Relaxed structures from a DFT study of interstitial Ta in Sb2Te3 (R-3m)

They can include metastable forms and reference structures, such as a clean host or a free molecule. Learned potentials proposed many of the starting structures, and made any amorphous part.

A periodic cell (Sb20TaTe30, charge -1), relaxed in r2SCAN+rVV10 with forces of up to 0.10 eV/Å left:
51
Lattice="10.7161 -3.7122 0 -4.2864 2.4748 -10.3073 0 14.8487 0" pbc="T T T"
Te 4.247 2.536 -10.26
Te -2.135 6.195 -10.287
Te -4.247 9.995 -10.273
Te 2.037 13.616 -10.232
Sb 4.071 12.436 -8.542
Sb 6.453 1.116 -8.36
Sb -2.149 8.516 -8.41
Sb -2.224 15.791 -8.351
Sb 0.015 4.847 -8.341
Sb 4.352 5.085 -8.332
Sb 2.199 8.663 -8.297
Sb -0.231 12.314 -8.256
Sb 2.156 1.264 -8.238
Sb 6.772 9.012 -8.192
Te 4.299 0.023 -6.654
Te -2.141 3.584 -6.732
Te 6.436 3.713 -6.668
Te -0.019 7.383 -6.673
Te 2.065 11.227 -6.67
Te 2.161 3.74 -6.645
Te 4.284 7.533 -6.618
Te 6.375 11.45 -6.412
Ta -1.867 13.75 -6.387
Te -2.111 10.962 -6.278
Te 0.379 15.126 -5.962
Te 4.272 9.833 -3.853
Te 4.275 2.392 -3.758
Te 0.002 9.826 -3.797
Te 6.427 -1.206 -3.683
Te 2.11 6.069 -3.743
Te 6.419 6.147 -3.702
Te 2.212 13.581 -3.743
Te 8.567 2.479 -3.624
Te 8.54 9.908 -3.65
Te -0.016 2.615 -3.537
Sb 4.315 12.323 -2.15
Sb 2.18 8.588 -2.127
Sb 0.057 12.257 -2.066
Sb 2.146 1.223 -2.031
Sb 4.239 4.933 -2.018
Sb 8.536 4.927 -1.997
Sb 6.345 1.206 -1.912
Sb 6.32 8.555 -1.901
Sb 8.616 -2.407 -1.835
Sb -0.06 5.065 -1.832
Te 2.132 11.05 -0.255
Te 4.251 7.332 -0.173
Te 8.524 7.494 -0.074
Te 10.643 11.132 -0.091
Te 4.265 -0.073 -0.004
Te 6.43 3.734 -0.009

A periodic cell (Sb38TaTe57, charge +3), relaxed in r2SCAN+rVV10:
96
Lattice="-4.2864 9.8991 -10.3073 -15.0026 3.7122 0 -4.2864 12.3739 10.3073" pbc="T T T"
Sb -17.192 12.331 -8.362
Sb -12.874 12.279 -8.367
Sb -8.564 12.339 -8.295
Te -15.004 11.113 -6.681
Te -10.706 11.101 -6.651
Te -17.13 14.796 -6.704
Te -12.848 14.766 -6.715
Te -8.601 14.816 -6.683
Te -4.267 7.399 -6.65
Te -6.404 11.119 -6.646
Te -10.739 6.169 -3.672
Te -6.413 6.197 -3.666
Te -8.594 9.876 -3.664
Te -4.283 9.882 -3.654
Te -8.526 17.279 -3.652
Te -12.817 17.474 -3.67
Te -17.124 9.907 -3.63
Te -12.855 9.908 -3.646
Te -14.974 13.597 -3.62
Te -10.714 13.599 -3.633
Te -6.433 13.555 -3.627
Te -17.212 17.271 -3.642
Sb -15.024 16.139 -2.07
Sb -12.844 4.952 -1.96
Sb -8.554 4.967 -1.987
Sb -10.716 8.639 -1.998
Sb -6.439 8.633 -2.004
Sb -14.951 8.67 -1.951
Sb -17.16 12.385 -1.995
Sb -8.601 12.354 -1.974
Sb -6.421 16.032 -1.959
Sb -8.428 19.742 -1.951
Sb -4.254 5.015 -1.937
Sb -12.798 12.37 -1.927
Sb -19.366 16.023 -1.892
Sb -10.59 16.1 -1.924
Sb -17.201 19.679 -1.921
Sb -12.805 19.811 -1.743
Te -8.574 7.263 -0.117
Te -21.436 22.259 -0.062
Te -10.699 3.678 0.002
Te -6.418 3.668 -0.023
Te -2.145 3.691 -0.031
Te -12.847 7.397 -0.001
Te -4.294 7.455 0.011
Te -14.988 11.119 0.049
Te -10.696 11.096 0.035
Te -12.851 14.85 0.037
Te -8.582 14.828 -0.02
Te -17.114 14.86 0.021
Te -19.259 18.525 -0.009
Te -15.023 18.517 0.013
Te -10.686 18.532 0.033
Te -17.096 22.238 -0.046
Te -8.586 22.244 -0.025
Te -12.85 22.281 0.038
Te -6.464 11.117 0.054
Sb -10.717 6.011 1.872
Sb -6.482 6.02 1.858
Sb -14.993 6.148 1.933
Sb -12.934 9.931 1.911
Sb -4.215 9.971 1.863
Sb -10.835 13.6 1.887
Sb -8.561 9.703 2.002
Sb -17.174 9.91 1.985
Sb -14.991 13.617 1.999
Sb -6.367 13.565 1.982
Sb -17.091 17.325 2.028
Sb -12.825 17.326 1.992
Sb -8.545 17.298 1.98
Sb -19.221 21.039 1.962
Sb -14.962 21.031 1.969
Sb -10.715 21.029 1.987
Te -15.02 8.637 3.606
Te -12.86 12.341 3.642
Te -17.158 12.372 3.63
Te -10.713 16.08 3.624
Te -6.376 16.084 3.607
Te -6.37 8.614 3.721
Te -19.27 16.082 3.655
Te -14.981 16.076 3.697
Te -17.145 19.813 3.666
Te -12.838 19.801 3.675
Te -10.778 8.566 3.818
Te -8.56 12.606 3.851
Ta -8.564 10.021 4.76
Te -12.804 14.698 6.545
Te -10.595 11.005 6.619
Te -6.569 11.041 6.625
Te -14.996 11.05 6.648
Te -17.105 14.823 6.655
Te -8.548 14.951 6.658
Te -19.295 18.566 6.681
Sb -14.887 13.534 8.229
Sb -10.637 13.61 8.208
Sb -6.421 13.716 8.38

A periodic cell (Sb38TaTe57, charge +1), relaxed in r2SCAN+rVV10:
96
Lattice="-4.2864 9.8991 -10.3073 -15.0026 3.7122 0 -4.2864 12.3739 10.3073" pbc="T T T"
Sb -12.861 12.289 -8.363
Sb -8.601 12.378 -8.402
Sb -17.214 12.29 -8.339
Te -4.322 7.394 -6.677
Te -15.018 11.091 -6.693
Te -10.719 11.114 -6.707
Te -6.496 11.152 -6.717
Te -8.61 14.863 -6.708
Te -12.798 14.766 -6.641
Te -17.256 14.751 -6.532
Te -12.915 9.917 -3.753
Te -8.59 9.926 -3.755
Te -4.444 9.972 -3.8
Te -10.734 6.151 -3.747
Te -6.433 6.191 -3.658
Te -17.146 9.863 -3.671
Te -14.964 13.589 -3.673
Te -6.485 13.637 -3.663
Te -17.203 17.281 -3.698
Te -10.726 13.619 -3.647
Te -12.789 17.28 -3.602
Te -8.584 17.329 -3.642
Sb -10.699 8.683 -2.246
Sb -12.847 4.936 -1.988
Sb -8.583 4.983 -1.977
Sb -4.286 4.98 -1.96
Sb -15.003 8.703 -1.998
Sb -6.388 8.717 -2.035
Sb -17.101 12.368 -2.018
Sb -12.881 12.359 -1.979
Sb -8.565 12.391 -1.993
Sb -19.351 16.012 -2.006
Sb -15.012 16.104 -2.017
Sb -6.418 16.106 -2.003
Sb -17.168 19.799 -2.021
Sb -12.855 19.817 -1.966
Sb -8.576 19.812 -1.964
Sb -10.677 16.064 -1.924
Te -15.162 11.214 -0.186
Te -10.729 3.663 -0.053
Te -15.024 18.547 -0.056
Te -14.992 3.727 -0.014
Te -2.128 3.716 -0.005
Te -6.471 3.76 -0.022
Te -4.314 7.449 -0.034
Te -8.651 7.501 0.009
Te -10.703 11.003 0.037
Te -6.426 11.136 -0.042
Te -17.183 14.834 -0.047
Te -12.866 14.814 -0.016
Te -8.561 14.812 0.004
Te -19.304 18.536 -0.025
Te -10.725 18.566 -0.013
Te -21.437 22.278 -0.011
Te -17.16 22.258 -0.04
Te -12.872 22.274 -0.024
Te -12.793 7.46 0.088
Ta -10.638 8.626 1.738
Sb -6.488 6.22 1.902
Sb -15.028 13.639 1.947
Sb -10.765 13.588 1.939
Sb -17.167 17.309 1.905
Sb -12.877 17.311 1.912
Sb -8.601 17.296 1.919
Sb -19.299 20.999 1.903
Sb -15.026 21.003 1.904
Sb -10.755 21.038 1.929
Sb -15.022 6.202 1.966
Sb -17.215 9.867 1.977
Sb -4.242 9.914 1.97
Sb -13.11 9.998 1.952
Sb -6.396 13.669 1.952
Sb -10.792 5.819 2.146
Sb -8.309 10.138 2.162
Te -17.146 12.372 3.643
Te -19.265 16.101 3.637
Te -15.017 16.076 3.6
Te -10.741 16.08 3.6
Te -6.429 16.092 3.62
Te -17.152 19.776 3.597
Te -12.874 19.784 3.593
Te -15.065 8.63 3.693
Te -6.365 8.658 3.715
Te -12.883 12.427 3.657
Te -8.563 12.499 3.741
Te -10.666 8.553 4.273
Te -15.034 11.116 6.617
Te -19.292 18.555 6.647
Te -6.432 11.141 6.652
Te -10.736 11.188 6.661
Te -17.161 14.869 6.654
Te -12.86 14.896 6.658
Te -8.581 14.862 6.658
Sb -6.4 13.626 8.33
Sb -14.981 13.662 8.331
Sb -10.703 13.657 8.338

A periodic cell (Sb38TaTe57, charge -1), relaxed in r2SCAN+rVV10:
96
Lattice="-4.2864 9.8991 -10.3073 -15.0026 3.7122 0 -4.2864 12.3739 10.3073" pbc="T T T"
Sb -8.546 12.305 -8.353
Sb -17.149 12.384 -8.355
Sb -12.912 12.354 -8.3
Te -4.26 7.365 -6.697
Te -15.016 11.112 -6.651
Te -10.697 11.131 -6.662
Te -6.384 11.124 -6.681
Te -8.582 14.845 -6.723
Te -17.139 14.868 -6.698
Te -12.848 14.87 -6.694
Te -8.61 9.889 -3.792
Te -10.814 13.665 -3.775
Te -6.442 6.114 -3.745
Te -10.705 6.177 -3.654
Te -17.131 9.936 -3.661
Te -12.862 9.918 -3.672
Te -4.28 9.891 -3.742
Te -15.036 13.627 -3.698
Te -6.438 13.65 -3.741
Te -13.009 17.331 -3.684
Te -8.491 17.311 -3.688
Te -17.21 17.365 -3.691
Sb -6.441 8.682 -2.102
Sb -8.597 12.388 -2.1
Sb -19.361 16.052 -2.053
Sb -15.156 16.068 -2.062
Sb -4.277 5.096 -1.959
Sb -10.678 8.69 -2.028
Sb -17.106 12.401 -2
Sb -12.773 12.355 -1.96
Sb -10.648 16.061 -2.016
Sb -6.402 16.078 -1.979
Sb -8.454 19.767 -1.957
Sb -12.806 4.995 -1.907
Sb -8.537 5.065 -1.927
Sb -14.968 8.736 -1.913
Sb -12.998 19.664 -1.935
Sb -17.269 19.758 -1.856
Te -6.515 11.123 -0.29
Te -8.656 14.844 -0.17
Te -4.339 7.403 -0.122
Te -8.554 7.485 -0.057
Te -10.68 11.137 -0.089
Te -10.69 18.57 -0.056
Te -14.99 3.724 -0.012
Te -10.689 3.734 0.012
Te -6.42 3.719 0.024
Te -2.154 3.773 -0.008
Te -12.831 7.465 -0.018
Te -15.014 11.206 -0.009
Te -17.271 14.847 0.037
Te -12.861 14.87 -0.026
Te -15.006 18.531 -0.007
Te -21.402 22.24 0.013
Te -12.817 22.273 -0.013
Te -19.357 18.475 0.051
Te -17.103 22.249 0.051
Sb -10.883 13.649 1.746
Sb -6.444 6.043 1.772
Sb -14.99 6.206 1.934
Sb -15.118 13.628 1.906
Sb -8.553 17.272 1.924
Sb -19.28 20.963 1.946
Sb -14.978 21.045 1.943
Sb -10.7 21.003 1.912
Sb -10.684 6.297 1.991
Sb -12.806 9.916 1.991
Sb -17.188 9.967 1.971
Sb -17.151 17.308 1.989
Sb -12.829 17.347 1.969
Sb -4.57 9.903 2.088
Sb -6.62 13.41 2.138
Sb -8.046 10.194 2.251
Te -15.018 8.723 3.606
Te -10.724 8.696 3.646
Te -12.874 12.428 3.569
Te -17.229 12.478 3.617
Te -10.713 16.044 3.582
Te -6.413 15.989 3.62
Te -14.939 16.107 3.608
Te -17.073 19.817 3.629
Te -12.812 19.791 3.645
Te -6.318 8.486 4.042
Ta -6.04 11.356 3.995
Te -8.697 12.54 3.994
Te -18.753 16.371 4.297
Te -8.574 14.849 6.617
Te -14.976 11.147 6.693
Te -10.815 11.072 6.672
Te -6.419 11.153 6.722
Te -17.003 14.819 6.741
Te -12.853 14.839 6.663
Te -19.278 18.693 6.732
Sb -10.682 13.563 8.186
Sb -14.902 13.645 8.423
Sb -6.435 13.766 8.376

A periodic cell (Sb38TaTe57, net moment 1 μB), relaxed in r2SCAN+rVV10:
96
Lattice="-4.2864 9.8991 -10.3073 -15.0026 3.7122 0 -4.2864 12.3739 10.3073" pbc="T T T"
Sb -12.841 12.306 -8.327
Sb -8.551 12.323 -8.277
Sb -17.142 12.365 -8.341
Te -17.154 14.797 -6.666
Te -4.248 7.407 -6.616
Te -14.974 11.131 -6.645
Te -10.697 11.106 -6.624
Te -6.404 11.123 -6.613
Te -12.832 14.826 -6.609
Te -8.546 14.82 -6.636
Te -12.814 17.481 -3.679
Te -10.694 6.188 -3.594
Te -6.408 6.219 -3.6
Te -17.105 9.899 -3.61
Te -12.821 9.905 -3.599
Te -8.561 9.886 -3.612
Te -4.278 9.886 -3.585
Te -15.051 13.616 -3.632
Te -10.67 13.608 -3.6
Te -6.397 13.584 -3.602
Te -17.245 17.237 -3.611
Te -8.455 17.258 -3.574
Sb -15.111 16.036 -1.993
Sb -17.134 19.688 -1.981
Sb -12.819 4.947 -1.909
Sb -8.541 5.03 -1.857
Sb -4.227 5.02 -1.916
Sb -14.937 8.663 -1.924
Sb -10.669 8.662 -1.924
Sb -6.388 8.654 -1.932
Sb -12.757 12.348 -1.874
Sb -17.081 12.359 -1.914
Sb -8.537 12.361 -1.929
Sb -10.569 16.075 -1.902
Sb -6.342 16.055 -1.9
Sb -8.482 19.752 -1.923
Sb -19.358 16.001 -1.838
Sb -12.82 19.772 -1.791
Te -10.678 3.694 0.034
Te -6.396 3.7 0.01
Te -2.132 3.688 -0.006
Te -12.835 7.41 0.05
Te -14.967 11.119 0.041
Te -10.75 11.146 0.016
Te -17.102 14.848 0.011
Te -8.555 14.84 0.005
Te -19.177 18.541 0.035
Te -17.093 22.246 0.032
Te -8.568 22.246 0.016
Te -21.411 22.264 -0.002
Te -8.57 7.44 0.097
Te -4.276 7.44 0.054
Te -6.423 11.118 0.09
Te -12.832 14.855 0.056
Te -14.956 18.528 0.076
Te -10.654 18.538 0.068
Te -12.819 22.281 0.075
Sb -14.972 6.145 1.961
Sb -10.675 6.167 1.998
Sb -17.131 9.885 1.984
Sb -12.856 9.861 2.037
Sb -4.269 9.872 1.998
Sb -14.974 13.596 1.993
Sb -10.805 13.629 1.955
Sb -6.305 13.595 2.001
Sb -17.09 17.31 2.043
Sb -12.832 17.319 2.001
Sb -8.546 17.312 2.021
Sb -19.229 21.026 1.985
Sb -14.954 20.994 1.976
Sb -10.697 21.018 2.024
Sb -6.441 6.178 2.074
Sb -8.566 10.038 2.056
Te -15.002 8.629 3.658
Te -17.128 12.359 3.657
Te -12.838 12.356 3.693
Te -19.23 16.068 3.707
Te -14.965 16.051 3.703
Te -10.683 16.064 3.683
Te -6.369 16.068 3.662
Te -17.121 19.787 3.685
Te -12.833 19.784 3.7
Te -8.525 12.48 3.755
Te -10.936 8.443 3.963
Te -6.194 8.542 3.956
Ta -8.603 9.783 4.755
Te -10.496 11.026 6.614
Te -14.947 11.103 6.695
Te -6.501 11.063 6.662
Te -17.089 14.836 6.711
Te -12.803 14.885 6.717
Te -8.55 14.924 6.718
Te -19.255 18.551 6.709
Sb -14.904 13.622 8.373
Sb -10.642 13.733 8.41
Sb -6.419 13.659 8.376

A periodic cell (Sb38TaTe57, charge +2, net moment 1 μB), relaxed in r2SCAN+rVV10:
96
Lattice="-4.2864 9.8991 -10.3073 -15.0026 3.7122 0 -4.2864 12.3739 10.3073" pbc="T T T"
Sb -17.159 12.321 -8.367
Sb -12.844 12.302 -8.36
Sb -8.556 12.354 -8.27
Te -14.977 11.114 -6.671
Te -17.148 14.774 -6.697
Te -12.843 14.793 -6.655
Te -8.575 14.837 -6.654
Te -4.244 7.391 -6.625
Te -10.697 11.109 -6.645
Te -6.389 11.132 -6.633
Te -8.567 9.872 -3.658
Te -17.137 17.3 -3.75
Te -12.792 17.442 -3.658
Te -10.714 6.184 -3.628
Te -6.435 6.196 -3.648
Te -17.099 9.908 -3.644
Te -12.828 9.901 -3.62
Te -4.257 9.877 -3.631
Te -14.975 13.586 -3.639
Te -10.682 13.603 -3.615
Te -6.386 13.575 -3.648
Te -8.497 17.251 -3.629
Sb -15.02 16.133 -2.147
Sb -17.078 19.714 -2.06
Sb -4.229 5.015 -1.982
Sb -6.408 8.644 -1.976
Sb -10.691 8.659 -1.963
Sb -8.546 12.347 -1.991
Sb -17.116 12.377 -1.97
Sb -6.343 16.049 -1.966
Sb -8.475 19.734 -1.991
Sb -12.834 4.952 -1.936
Sb -8.554 5.012 -1.912
Sb -14.942 8.659 -1.932
Sb -12.773 12.359 -1.901
Sb -19.315 16.035 -1.897
Sb -10.525 16.036 -1.847
Sb -12.783 19.808 -1.736
Te -6.328 11.178 -0.056
Te -10.693 3.691 0.022
Te -6.399 3.713 -0.002
Te -2.138 3.681 -0.039
Te -12.834 7.408 0.015
Te -8.563 7.434 0.045
Te -4.286 7.433 0.006
Te -14.968 11.112 0.039
Te -10.684 11.11 0.03
Te -12.836 14.849 0.036
Te -8.55 14.82 -0.01
Te -17.091 14.857 0.015
Te -19.206 18.528 0.019
Te -14.987 18.517 0.018
Te -21.43 22.242 -0.037
Te -17.101 22.22 -0.016
Te -8.571 22.238 -0.007
Te -10.652 18.532 0.066
Te -12.816 22.28 0.064
Sb -4.145 9.961 1.805
Sb -14.987 6.134 1.906
Sb -10.792 13.585 1.904
Sb -6.221 13.603 1.936
Sb -10.712 6.08 1.976
Sb -6.496 6.188 1.998
Sb -17.168 9.891 1.974
Sb -12.917 9.901 1.993
Sb -14.957 13.597 2
Sb -17.053 17.331 2.029
Sb -12.806 17.314 1.993
Sb -8.541 17.285 2.024
Sb -19.22 21.039 1.966
Sb -14.95 21.011 1.961
Sb -10.688 21.019 2.026
Sb -8.45 9.97 2.053
Te -15.026 8.643 3.615
Te -17.151 12.368 3.615
Te -6.362 16.044 3.635
Te -19.22 16.066 3.646
Te -12.839 12.36 3.674
Te -14.953 16.06 3.696
Te -10.692 16.051 3.656
Te -17.116 19.802 3.672
Te -12.828 19.794 3.683
Te -6.33 8.652 3.78
Te -8.52 12.417 3.758
Te -10.965 8.458 3.918
Ta -8.745 9.766 4.809
Te -6.551 11.038 6.623
Te -14.963 11.114 6.655
Te -10.53 11.069 6.666
Te -17.103 14.824 6.677
Te -12.814 14.86 6.707
Te -8.556 14.901 6.682
Te -19.275 18.549 6.684
Sb -14.926 13.594 8.354
Sb -6.405 13.672 8.358
Sb -10.641 13.757 8.42

A periodic cell (Sb38TaTe57, charge +3), relaxed in r2SCAN+rVV10:
96
Lattice="-4.2864 9.8991 -10.3073 -15.0026 3.7122 0 -4.2864 12.3739 10.3073" pbc="T T T"
Sb -17.174 12.342 -8.343
Sb -12.857 12.288 -8.341
Sb -8.551 12.35 -8.269
Te -17.123 14.806 -6.66
Te -12.855 14.775 -6.672
Te -4.271 7.406 -6.617
Te -15.004 11.115 -6.639
Te -10.708 11.11 -6.611
Te -6.406 11.12 -6.607
Te -8.608 14.827 -6.635
Te -10.728 6.163 -3.715
Te -6.415 6.182 -3.706
Te -17.122 9.907 -3.673
Te -12.854 9.91 -3.687
Te -8.576 9.871 -3.708
Te -4.287 9.875 -3.7
Te -14.971 13.604 -3.668
Te -10.702 13.597 -3.666
Te -6.43 13.553 -3.683
Te -17.208 17.266 -3.677
Te -8.513 17.276 -3.681
Te -12.824 17.448 -3.716
Sb -15.034 16.127 -2.085
Sb -12.863 4.942 -1.994
Sb -8.567 4.951 -2.01
Sb -4.267 5.006 -1.964
Sb -10.73 8.634 -2.03
Sb -6.444 8.622 -2.022
Sb -14.97 8.661 -1.979
Sb -8.597 12.34 -1.999
Sb -17.166 12.378 -2.02
Sb -6.418 16.029 -1.988
Sb -8.437 19.727 -1.951
Sb -12.807 12.363 -1.946
Sb -19.371 16.011 -1.938
Sb -10.596 16.086 -1.933
Sb -17.198 19.676 -1.921
Sb -12.814 19.794 -1.761
Te -8.573 7.25 -0.138
Te -21.422 22.253 -0.057
Te -10.706 3.677 -0.005
Te -6.417 3.678 -0.013
Te -2.137 3.687 -0.027
Te -12.849 7.396 -0.013
Te -4.284 7.449 0.008
Te -14.995 11.115 0.039
Te -10.702 11.101 0.027
Te -17.113 14.849 0.022
Te -12.855 14.847 0.034
Te -8.574 14.831 -0.028
Te -19.267 18.529 -0.003
Te -15.023 18.517 0.036
Te -10.687 18.534 0.029
Te -17.107 22.245 -0.042
Te -8.579 22.247 -0.017
Te -12.849 22.276 0.033
Te -6.46 11.115 0.058
Sb -10.693 6.014 1.878
Sb -6.472 6.033 1.874
Sb -12.936 9.939 1.916
Sb -4.218 9.957 1.897
Sb -10.832 13.617 1.894
Sb -14.979 6.162 1.961
Sb -8.574 9.69 1.982
Sb -17.17 9.922 2.014
Sb -14.992 13.622 2.019
Sb -6.354 13.578 2.031
Sb -12.821 17.335 2.021
Sb -8.533 17.303 2.007
Sb -19.211 21.037 1.996
Sb -14.958 21.036 1.989
Sb -10.704 21.04 2.006
Sb -17.09 17.33 2.05
Te -15.016 8.644 3.655
Te -12.862 12.343 3.67
Te -17.157 12.371 3.684
Te -19.279 16.074 3.707
Te -14.987 16.079 3.732
Te -10.715 16.073 3.664
Te -6.382 16.1 3.669
Te -17.136 19.812 3.709
Te -12.849 19.804 3.711
Te -10.762 8.578 3.813
Te -6.372 8.61 3.759
Te -8.579 12.631 3.889
Ta -8.574 10.054 4.752
Te -12.796 14.706 6.507
Te -14.98 11.043 6.605
Te -10.62 11.039 6.591
Te -6.55 11.04 6.629
Te -17.113 14.814 6.611
Te -8.538 14.947 6.623
Te -19.299 18.556 6.628
Sb -14.901 13.522 8.21
Sb -10.654 13.619 8.202
Sb -6.435 13.706 8.364

A periodic cell (Sb38TaTe57, charge +1), relaxed in r2SCAN+rVV10:
96
Lattice="-4.2864 9.8991 -10.3073 -15.0026 3.7122 0 -4.2864 12.3739 10.3073" pbc="T T T"
Sb -8.58 12.382 -8.374
Sb -17.193 12.304 -8.337
Sb -12.851 12.316 -8.342
Te -15.021 11.108 -6.66
Te -10.723 11.121 -6.664
Te -6.468 11.157 -6.668
Te -8.595 14.857 -6.668
Te -4.31 7.407 -6.645
Te -12.803 14.776 -6.583
Te -17.244 14.785 -6.544
Te -10.726 6.157 -3.785
Te -12.91 9.914 -3.792
Te -8.598 9.925 -3.793
Te -4.421 9.939 -3.784
Te -6.433 6.191 -3.696
Te -17.144 9.883 -3.701
Te -14.988 13.591 -3.701
Te -10.723 13.618 -3.691
Te -6.49 13.607 -3.699
Te -17.175 17.272 -3.712
Te -12.786 17.282 -3.655
Te -8.568 17.326 -3.679
Sb -10.738 8.669 -2.258
Sb -6.426 8.695 -2.051
Sb -12.867 4.941 -2.011
Sb -8.6 4.953 -2.003
Sb -4.305 4.971 -1.981
Sb -15.019 8.687 -2.016
Sb -17.123 12.36 -2.007
Sb -12.892 12.361 -2.005
Sb -8.583 12.37 -2.011
Sb -19.364 16.01 -2.004
Sb -15.02 16.086 -2.01
Sb -10.689 16.064 -1.954
Sb -6.433 16.084 -2.011
Sb -17.181 19.786 -2.026
Sb -12.863 19.799 -1.992
Sb -8.581 19.815 -1.984
Te -15.147 11.208 -0.167
Te -10.727 3.642 -0.078
Te -6.414 11.149 -0.05
Te -14.996 3.735 -0.024
Te -2.133 3.723 -0.011
Te -6.462 3.757 -0.017
Te -12.801 7.471 0.049
Te -8.654 7.476 0.016
Te -4.331 7.451 -0.034
Te -10.738 11.031 0.041
Te -17.169 14.848 -0.047
Te -12.855 14.816 -0.014
Te -8.566 14.808 0.007
Te -19.297 18.535 -0.02
Te -15.01 18.553 -0.049
Te -10.718 18.565 -0.019
Te -21.439 22.273 -0.018
Te -17.159 22.256 -0.038
Te -12.866 22.274 -0.025
Ta -10.675 8.625 1.723
Sb -6.475 6.217 1.93
Sb -17.149 17.32 1.93
Sb -12.862 17.323 1.936
Sb -8.587 17.302 1.942
Sb -19.288 21.007 1.925
Sb -15.009 21.019 1.933
Sb -10.734 21.05 1.947
Sb -15.008 6.217 1.973
Sb -17.21 9.887 1.98
Sb -4.246 9.918 1.983
Sb -13.125 10.021 1.984
Sb -15.018 13.638 1.967
Sb -10.743 13.59 1.965
Sb -6.396 13.659 1.974
Sb -10.764 5.834 2.128
Sb -8.305 10.103 2.158
Te -15.007 16.08 3.64
Te -10.731 16.09 3.642
Te -17.152 19.786 3.637
Te -12.865 19.795 3.642
Te -15.079 8.636 3.727
Te -6.351 8.646 3.748
Te -17.151 12.383 3.673
Te -12.889 12.424 3.708
Te -19.267 16.098 3.669
Te -6.428 16.09 3.66
Te -8.57 12.475 3.773
Te -10.661 8.623 4.262
Te -15.028 11.085 6.585
Te -6.426 11.144 6.612
Te -10.732 11.191 6.634
Te -17.152 14.871 6.614
Te -12.863 14.868 6.617
Te -8.588 14.863 6.618
Te -19.296 18.556 6.605
Sb -15.004 13.644 8.32
Sb -10.719 13.644 8.327
Sb -6.43 13.615 8.305

A periodic cell (Sb38TaTe57, charge -1), relaxed in r2SCAN+rVV10:
96
Lattice="-4.2864 9.8991 -10.3073 -15.0026 3.7122 0 -4.2864 12.3739 10.3073" pbc="T T T"
Sb -8.539 12.323 -8.334
Sb -17.133 12.392 -8.334
Sb -12.892 12.357 -8.296
Te -4.263 7.371 -6.664
Te -17.135 14.879 -6.659
Te -12.861 14.882 -6.667
Te -8.6 14.862 -6.688
Te -15.008 11.115 -6.622
Te -10.704 11.134 -6.626
Te -6.401 11.131 -6.646
Te -6.428 6.126 -3.772
Te -8.596 9.885 -3.813
Te -4.283 9.893 -3.782
Te -6.432 13.644 -3.786
Te -10.791 13.652 -3.797
Te -10.698 6.175 -3.701
Te -17.129 9.933 -3.692
Te -12.867 9.923 -3.707
Te -15.033 13.623 -3.732
Te -13.004 17.327 -3.709
Te -8.487 17.316 -3.699
Te -17.209 17.354 -3.73
Sb -10.698 8.679 -2.053
Sb -6.453 8.686 -2.101
Sb -8.594 12.371 -2.106
Sb -19.359 16.056 -2.083
Sb -15.162 16.061 -2.088
Sb -8.547 5.054 -1.954
Sb -4.288 5.079 -1.975
Sb -17.12 12.398 -2.015
Sb -12.784 12.352 -1.974
Sb -10.648 16.05 -2.015
Sb -6.399 16.064 -1.996
Sb -12.989 19.667 -1.95
Sb -12.815 4.986 -1.926
Sb -14.98 8.737 -1.931
Sb -17.269 19.757 -1.897
Sb -8.444 19.757 -1.949
Te -6.49 11.136 -0.291
Te -8.657 14.853 -0.177
Te -4.328 7.39 -0.133
Te -8.564 7.474 -0.074
Te -10.69 11.144 -0.101
Te -14.977 3.723 -0.003
Te -10.691 3.732 0.007
Te -6.428 3.72 0.022
Te -2.149 3.762 0.001
Te -12.84 7.462 -0.026
Te -15.023 11.214 -0.01
Te -17.28 14.853 0.048
Te -12.865 14.872 -0.025
Te -15.01 18.542 -0.01
Te -10.688 18.569 -0.044
Te -21.393 22.234 0.018
Te -12.819 22.282 -0.005
Te -19.347 18.464 0.067
Te -17.106 22.243 0.051
Sb -6.436 6.063 1.781
Sb -10.879 13.667 1.757
Sb -15.106 13.639 1.924
Sb -8.548 17.277 1.947
Sb -10.69 21.011 1.925
Sb -14.982 6.215 1.956
Sb -10.681 6.305 2.005
Sb -12.792 9.925 2.001
Sb -17.175 9.972 1.983
Sb -17.126 17.322 2.011
Sb -12.826 17.354 1.987
Sb -19.269 20.966 1.969
Sb -14.969 21.048 1.96
Sb -4.556 9.854 2.117
Sb -8.052 10.198 2.21
Sb -6.64 13.437 2.151
Te -15.013 8.729 3.638
Te -12.878 12.423 3.606
Te -10.727 16.045 3.614
Te -10.742 8.704 3.686
Te -17.215 12.461 3.663
Te -6.426 16 3.669
Te -14.939 16.107 3.659
Te -17.079 19.826 3.674
Te -12.818 19.796 3.678
Te -6.367 8.493 4.047
Ta -6.052 11.358 3.987
Te -8.718 12.471 4.006
Te -18.783 16.37 4.292
Te -10.799 11.08 6.637
Te -12.841 14.832 6.63
Te -8.562 14.827 6.592
Te -14.986 11.145 6.651
Te -6.387 11.15 6.72
Te -17.001 14.817 6.707
Te -19.271 18.699 6.7
Sb -10.689 13.562 8.19
Sb -14.913 13.639 8.399
Sb -6.44 13.768 8.366
